Relaxed structures: GaAl6As7

One point defect at a time was put into GaAl6As7: Al vacancy (site 1 of 2); Al vacancy (site 2 of 2); As vacancy (site 2 of 3). The perfect cell has 56 atoms. Its lattice was held, and the atoms relaxed.

GaAl6As7 (R3), relaxed in HSE06:
{"group": "R3", "cell": {"a": 10.632, "c": 9.843}, "sites": [["Al", "9b", 0.0477, 0.238, 0.8096], ["Al", "9b", 0.1427, 0.7142, 0.1428], ["As", "3a", 0, 0, 0.3932], ["As", "9b", 0.0477, 0.2385, 0.0594], ["As", "9b", 0.1429, 0.7143, 0.3928], ["Ga", "3a", 0, 0, 0.1428]]}

GaAl6As7 (R3), relaxed in PBEsol:
{"group": "R3", "cell": {"a": 10.613, "c": 9.825}, "sites": [["Al", "9b", 0.0478, 0.238, 0.8097], ["Al", "9b", 0.1427, 0.7142, 0.1427], ["As", "3a", 0, 0, 0.3927], ["As", "9b", 0.0475, 0.238, 0.0597], ["As", "9b", 0.1431, 0.7144, 0.3927], ["Ga", "3a", 0, 0, 0.1429]]}

A neutral Al vacancy (site 1 of 2) in GaAl6As7 (R3), 56-atom cell, spin-polarized, relaxed in HSE06:
55
Lattice="-10.6316 0 0 5.3158 -9.2072 0 0 -6.1381 13.124" pbc="T T T"
Al 0.769 -10.048 1.867
Al -3.076 -8.773 1.866
Ga 0.016 -6.142 1.872
Al -3.817 -4.842 1.871
Al -7.57 -3.525 1.866
Al -0.761 -2.169 1.868
As 3.05 -9.602 2.682
As -0.787 -8.323 2.693
As -4.614 -7.03 2.675
As 2.304 -5.723 2.688
As -1.526 -4.378 2.693
As -5.295 -3.052 2.69
As -9.109 -1.776 2.693
Al 3.042 -9.621 5.143
Al -4.581 -7.021 5.136
Al -8.34 -5.716 5.149
Al -1.52 -4.385 5.15
Al -3.797 -10.968 5.153
Al -0.765 -8.326 5.152
Ga -5.312 -3.066 5.154
As 2.287 -11.828 5.968
As -1.522 -10.519 5.975
As -5.315 -9.213 5.979
As 1.511 -7.89 5.983
As -2.292 -6.575 5.965
As -6.071 -5.261 5.984
As -9.87 -3.955 5.968
Al 2.282 -11.834 8.436
Al -1.518 -10.524 8.435
Ga -5.314 -9.212 8.445
Al 1.516 -7.893 8.444
Al -2.287 -6.574 8.433
Al -6.068 -5.259 8.445
Al -9.868 -3.951 8.436
As -2.277 -12.715 9.258
As -6.074 -11.413 9.27
As 0.76 -10.086 9.259
As -3.032 -8.768 9.259
As -6.836 -7.451 9.256
As -0.008 -6.136 9.259
As -3.788 -4.816 9.272
Al 1.529 -14.03 11.749
Al -2.281 -12.716 11.719
Al -6.068 -11.407 11.745
Al 0.765 -10.089 11.72
Al -3.034 -8.765 11.719
Al -6.833 -7.457 11.714
Ga -0.005 -6.134 11.74
As -3.032 -14.911 12.534
As -0.003 -12.278 12.535
As -3.79 -10.956 12.538
As -7.588 -9.646 12.534
As -0.755 -8.339 12.536
As -4.559 -7.017 12.535
As 3.803 -13.593 12.586

A neutral Al vacancy (site 1 of 2) in GaAl6As7 (R3), 56-atom cell, spin-polarized, relaxed in PBEsol (doubtful):
55
Lattice="-10.6128 0 0 5.3064 -9.1909 0 0 -6.1273 13.1005" pbc="T T T"
Al 0.812 -10.021 1.889
Al -3.105 -8.722 1.882
Ga 0.09 -6.107 1.892
Al -3.822 -4.903 1.891
Al -7.573 -3.573 1.887
Al -0.813 -2.111 1.885
As 3.096 -9.381 2.61
As -4.801 -7.066 2.608
As 2.449 -5.881 2.601
As -0.782 -8.287 2.678
As -1.515 -4.371 2.683
As -5.277 -3.059 2.685
As -9.105 -1.778 2.682
Al -3.794 -10.947 5.14
Al 3.035 -9.6 5.073
Al -0.758 -8.308 5.136
Al -4.574 -7.011 5.072
Al -8.316 -5.709 5.07
Al -1.516 -4.378 5.139
Ga -5.3 -3.068 5.139
As 2.283 -11.797 5.943
As -2.298 -6.567 5.945
As -9.842 -3.961 5.943
As -1.514 -10.505 5.956
As -5.315 -9.194 5.965
As 1.517 -7.868 5.965
As -6.057 -5.257 5.962
Al 2.28 -11.803 8.414
Al -1.516 -10.507 8.415
Ga -5.308 -9.2 8.431
Al 1.513 -7.875 8.432
Al -2.291 -6.564 8.417
Al -6.053 -5.251 8.43
Al -9.844 -3.952 8.415
As -2.268 -12.695 9.247
As 0.756 -10.063 9.247
As -3.035 -8.757 9.243
As -6.82 -7.442 9.244
As -6.06 -11.399 9.252
As -0.018 -6.122 9.253
As -3.774 -4.799 9.26
Al -2.277 -12.696 11.712
Al -6.072 -11.433 11.742
Al 0.763 -10.065 11.711
Al -3.035 -8.748 11.708
Al -6.823 -7.444 11.707
Ga -0.045 -6.085 11.742
Al 1.571 -13.99 11.75
As -3.045 -14.887 12.519
As 0.006 -12.255 12.531
As -3.791 -10.944 12.528
As -7.57 -9.638 12.524
As -0.759 -8.306 12.522
As -4.549 -6.993 12.526
As 3.798 -13.569 12.728

A neutral Al vacancy (site 1 of 2) in GaAl6As7 (R3), 56-atom cell, spin-polarized, relaxed in r2SCAN:
55
Lattice="-10.6203 0 0 5.3101 -9.1974 0 0 -6.1316 13.1099" pbc="T T T"
Al 0.77 -10.039 1.866
Al -3.073 -8.759 1.861
Ga 0.02 -6.134 1.87
Al -3.812 -4.84 1.87
Al -7.568 -3.525 1.864
Al -0.762 -2.163 1.864
As 3.044 -9.596 2.682
As -0.784 -8.312 2.688
As -4.606 -7.022 2.674
As 2.301 -5.72 2.681
As -1.522 -4.374 2.689
As -5.292 -3.051 2.689
As -9.1 -1.771 2.69
Al -3.793 -10.955 5.148
Al 3.038 -9.613 5.136
Al -0.762 -8.318 5.145
Al -4.574 -7.012 5.129
Al -8.332 -5.709 5.137
Al -1.519 -4.382 5.144
Ga -5.308 -3.064 5.147
As 2.281 -11.818 5.961
As -1.519 -10.509 5.967
As -5.31 -9.202 5.975
As 1.511 -7.881 5.978
As -2.287 -6.57 5.961
As -6.066 -5.255 5.976
As -9.861 -3.949 5.962
Al 2.279 -11.821 8.427
Al -1.516 -10.514 8.425
Ga -5.308 -9.202 8.435
Al 1.516 -7.887 8.436
Al -2.284 -6.568 8.427
Al -6.062 -5.253 8.435
Al -9.857 -3.946 8.429
As -2.274 -12.702 9.249
As 0.758 -10.076 9.25
As -3.03 -8.76 9.248
As -6.826 -7.445 9.245
As -6.068 -11.398 9.258
As -0.007 -6.13 9.251
As -3.784 -4.812 9.262
Al 1.531 -14.015 11.739
Al -2.28 -12.702 11.709
Al -6.062 -11.398 11.733
Al 0.764 -10.077 11.709
Al -3.031 -8.754 11.706
Al -6.826 -7.449 11.701
Ga -0.009 -6.123 11.729
As -3.031 -14.896 12.517
As -0.003 -12.265 12.524
As -3.786 -10.943 12.525
As -7.58 -9.636 12.52
As -0.754 -8.326 12.52
As -4.555 -7.009 12.522
As 3.8 -13.579 12.573

A neutral Al vacancy (site 2 of 2) in GaAl6As7 (R3), 56-atom cell, spin-polarized, relaxed in HSE06:
55
Lattice="-10.6316 0 0 5.3158 -9.2072 0 0 -6.1381 13.124" pbc="T T T"
Al -3.043 -8.789 1.907
Al 3.799 -7.459 1.875
Ga 0.003 -6.134 1.874
Al -3.796 -4.826 1.87
Al -7.61 -3.495 1.908
Al -0.738 -2.186 1.907
Al -4.557 -0.878 1.875
As 3.035 -9.647 2.691
As -0.759 -8.331 2.689
As -4.553 -7.015 2.688
As 2.285 -5.703 2.692
As -1.523 -4.38 2.688
As -5.316 -3.074 2.684
As -9.112 -1.755 2.779
Al 3.047 -9.652 5.147
Al -0.773 -8.339 5.143
Al -4.529 -7.03 5.142
Al -8.36 -5.677 5.147
Al -1.505 -4.356 5.143
Ga -5.34 -3.081 5.143
As 2.265 -11.831 5.974
As -1.548 -10.534 5.961
As -5.3 -9.222 5.966
As 1.517 -7.889 5.971
As -2.258 -6.561 5.972
As -6.074 -5.289 5.972
As -9.859 -3.9 5.958
Al -4.549 -13.127 8.419
Al 2.271 -11.835 8.433
Al -1.544 -10.534 8.426
Ga -5.302 -9.223 8.429
Al 1.516 -7.893 8.428
Al -2.275 -6.573 8.432
Al -6.073 -5.266 8.432
As 0.746 -10.083 9.247
As -6.837 -7.458 9.25
As 0.006 -6.127 9.241
As -2.278 -12.724 9.265
As -6.083 -11.401 9.266
As -3.029 -8.765 9.264
As -3.797 -4.823 9.255
Al 1.519 -14.033 11.716
Al -2.28 -12.721 11.728
Al -6.079 -11.396 11.728
Al 0.755 -10.081 11.716
Al -3.033 -8.767 11.726
Al -6.835 -7.462 11.718
Ga 0.005 -6.134 11.715
As 3.795 -13.59 12.539
As 0 -12.276 12.533
As -3.797 -10.961 12.535
As -4.558 -7.017 12.538
As -3.034 -14.918 12.554
As -7.604 -9.642 12.554
As -0.751 -8.327 12.553

A neutral Al vacancy (site 2 of 2) in GaAl6As7 (R3), 56-atom cell, spin-polarized, relaxed in PBEsol (doubtful):
55
Lattice="-10.6128 0 0 5.3064 -9.1909 0 0 -6.1273 13.1005" pbc="T T T"
Al 0.761 -10.069 1.886
Al -3.047 -8.816 1.915
Al -6.818 -7.442 1.882
Ga 0.002 -6.122 1.883
Al -3.786 -4.817 1.886
Al -7.628 -3.455 1.919
Al -0.686 -2.168 1.92
As 3.045 -9.633 2.7
As -0.761 -8.318 2.693
As -4.538 -7.012 2.696
As 2.274 -5.682 2.697
As -1.509 -4.364 2.694
As -5.315 -3.07 2.698
As -9.088 -1.747 2.919
Al 3.121 -9.615 5.163
Al -0.789 -8.396 5.155
Al -4.537 -7.072 5.158
Al -8.402 -5.614 5.161
Al -1.458 -4.336 5.157
Ga -5.374 -3.037 5.158
As -1.763 -10.571 5.874
As -5.125 -9.373 5.899
As -9.791 -3.69 5.891
As 2.254 -11.796 5.954
As 1.516 -7.877 5.959
As -2.244 -6.561 5.957
As -6.077 -5.281 5.952
Al -1.552 -10.517 8.345
Al 2.269 -11.809 8.412
Ga -5.29 -9.206 8.352
Al 1.513 -7.88 8.415
Al -2.272 -6.567 8.415
Al -6.068 -5.255 8.41
Al -9.852 -3.909 8.352
As -2.284 -12.698 9.24
As -6.066 -11.367 9.24
As 0.727 -10.068 9.216
As -3.03 -8.76 9.239
As -6.813 -7.457 9.219
As 0.007 -6.106 9.221
As -3.792 -4.813 9.235
Al 1.517 -14.007 11.694
Al -2.277 -12.699 11.708
Al -6.067 -11.373 11.707
Al 0.744 -10.064 11.689
Al -3.025 -8.751 11.707
Al -6.816 -7.458 11.69
Ga 0.009 -6.116 11.69
As -3.029 -14.901 12.526
As 3.792 -13.566 12.518
As -0.002 -12.257 12.521
As -3.789 -10.941 12.523
As -7.599 -9.626 12.531
As -0.742 -8.301 12.53
As -4.546 -7.005 12.522

A neutral Al vacancy (site 2 of 2) in GaAl6As7 (R3), 56-atom cell, spin-polarized, relaxed in r2SCAN:
55
Lattice="-10.6203 0 0 5.3101 -9.1974 0 0 -6.1316 13.1099" pbc="T T T"
Al 0.758 -10.073 1.875
Al -3.04 -8.779 1.902
Al 3.795 -7.451 1.874
Ga 0.004 -6.127 1.873
Al -3.791 -4.82 1.871
Al -7.603 -3.489 1.908
Al -0.734 -2.182 1.905
As 3.032 -9.637 2.69
As -0.758 -8.319 2.685
As -4.549 -7.007 2.686
As 2.281 -5.697 2.689
As -1.519 -4.376 2.685
As -5.309 -3.07 2.685
As -9.101 -1.749 2.77
Al 3.047 -9.641 5.144
Al -0.77 -8.335 5.138
Al -4.528 -7.025 5.139
Al -8.355 -5.667 5.143
Al -1.5 -4.357 5.139
Ga -5.335 -3.072 5.14
As 2.264 -11.821 5.966
As -1.547 -10.525 5.95
As -5.293 -9.214 5.961
As 1.517 -7.88 5.966
As -2.257 -6.559 5.966
As -6.067 -5.279 5.964
As -9.852 -3.898 5.955
Al -4.546 -13.115 8.409
Al 2.269 -11.822 8.423
Al -1.543 -10.524 8.41
Ga -5.298 -9.213 8.414
Al 1.515 -7.886 8.422
Al -2.275 -6.568 8.423
Al -6.066 -5.259 8.421
As 0.745 -10.073 9.238
As -6.828 -7.451 9.239
As 0.004 -6.123 9.235
As -3.793 -4.817 9.245
As -2.276 -12.711 9.255
As -6.076 -11.386 9.255
As -3.03 -8.759 9.251
Al 1.518 -14.018 11.704
Al -2.278 -12.706 11.714
Al -6.071 -11.384 11.714
Al 0.754 -10.069 11.706
Al -3.032 -8.757 11.711
Al -6.827 -7.455 11.705
Ga 0.005 -6.128 11.703
As -3.032 -14.902 12.536
As 3.792 -13.577 12.524
As 0.001 -12.263 12.522
As -3.792 -10.949 12.523
As -7.594 -9.633 12.54
As -0.752 -8.317 12.537
As -4.553 -7.009 12.525

A neutral As vacancy (site 2 of 3) in GaAl6As7 (R3), 56-atom cell, spin-polarized, relaxed in HSE06:
{"group": "R3", "cell": {"a": 10.632, "c": 39.372}, "sites": [["Al", "9b", 0.0468, 0.2367, 0.7024], ["Al", "9b", 0.0477, 0.2383, 0.9528], ["Al", "9b", 0.0478, 0.2398, 0.452], ["Al", "9b", 0.0545, 0.2415, 0.2021], ["Al", "9b", 0.1417, 0.7137, 0.2852], ["Al", "9b", 0.1426, 0.7142, 0.0359], ["Al", "9b", 0.1434, 0.717, 0.7854], ["Al", "9b", 0.1618, 0.7081, 0.5357], ["As", "3a", 0, 0, 0.0988], ["As", "3a", 0, 0, 0.3484], ["As", "3a", 0, 0, 0.598], ["As", "9b", 0.0467, 0.2359, 0.7647], ["As", "9b", 0.0475, 0.2387, 0.0151], ["As", "9b", 0.0482, 0.2386, 0.2646], ["As", "9b", 0.0551, 0.2465, 0.5147], ["As", "9b", 0.142, 0.7135, 0.3478], ["As", "9b", 0.1425, 0.7141, 0.0985], ["As", "9b", 0.1435, 0.7239, 0.8481], ["As", "9b", 0.1451, 0.7137, 0.598], ["Ga", "3a", 0, 0, 0.036], ["Ga", "3a", 0, 0, 0.2857], ["Ga", "3a", 0, 0, 0.5355], ["Ga", "3a", 0, 0, 0.7904]]}

A neutral As vacancy (site 2 of 3) in GaAl6As7 (R3), 56-atom cell, spin-polarized, relaxed in PBEsol:
{"group": "R3", "cell": {"a": 10.613, "c": 39.301}, "sites": [["Al", "9b", 0.0404, 0.8315, 0.1319], ["Al", "9b", 0.0465, 0.8077, 0.3817], ["Al", "9b", 0.0479, 0.8094, 0.6308], ["Al", "9b", 0.0507, 0.8104, 0.8813], ["Al", "9b", 0.1414, 0.4271, 0.2145], ["Al", "9b", 0.1427, 0.4288, 0.7138], ["Al", "9b", 0.1441, 0.4312, 0.964], ["Al", "9b", 0.1464, 0.4246, 0.4646], ["As", "3a", 0, 0, 0.4021], ["As", "3a", 0, 0, 0.6518], ["As", "3a", 0, 0, 0.9014], ["As", "9b", 0.0465, 0.8082, 0.319], ["As", "9b", 0.0466, 0.8123, 0.0692], ["As", "9b", 0.0474, 0.8091, 0.5682], ["As", "9b", 0.0578, 0.8105, 0.8185], ["As", "9b", 0.1417, 0.4285, 0.6513], ["As", "9b", 0.1429, 0.4202, 0.1518], ["As", "9b", 0.1431, 0.4285, 0.402], ["As", "9b", 0.1459, 0.4334, 0.9014], ["Ga", "3a", 0, 0, 0.2074], ["Ga", "3a", 0, 0, 0.4645], ["Ga", "3a", 0, 0, 0.7143], ["Ga", "3a", 0, 0, 0.964]]}

A neutral As vacancy (site 2 of 3) in GaAl6As7 (R3), 56-atom cell, spin-polarized, relaxed in r2SCAN:
{"group": "R3", "cell": {"a": 10.62, "c": 39.33}, "sites": [["Al", "9b", 0.0417, 0.8274, 0.1311], ["Al", "9b", 0.047, 0.8084, 0.3815], ["Al", "9b", 0.0476, 0.8092, 0.6308], ["Al", "9b", 0.0504, 0.8101, 0.8813], ["Al", "9b", 0.1415, 0.427, 0.2147], ["Al", "9b", 0.1428, 0.4284, 0.7138], ["Al", "9b", 0.1436, 0.43, 0.9642], ["Al", "9b", 0.1462, 0.4253, 0.4645], ["As", "3a", 0, 0, 0.402], ["As", "3a", 0, 0, 0.6517], ["As", "3a", 0, 0, 0.9013], ["As", "9b", 0.0469, 0.8088, 0.3189], ["As", "9b", 0.0471, 0.8117, 0.0687], ["As", "9b", 0.0474, 0.8092, 0.5683], ["As", "9b", 0.0567, 0.8103, 0.8186], ["As", "9b", 0.1421, 0.4208, 0.1519], ["As", "9b", 0.1422, 0.4282, 0.6515], ["As", "9b", 0.143, 0.4283, 0.402], ["As", "9b", 0.1444, 0.4312, 0.9019], ["Ga", "3a", 0, 0, 0.2092], ["Ga", "3a", 0, 0, 0.4644], ["Ga", "3a", 0, 0, 0.7143], ["Ga", "3a", 0, 0, 0.964]]}
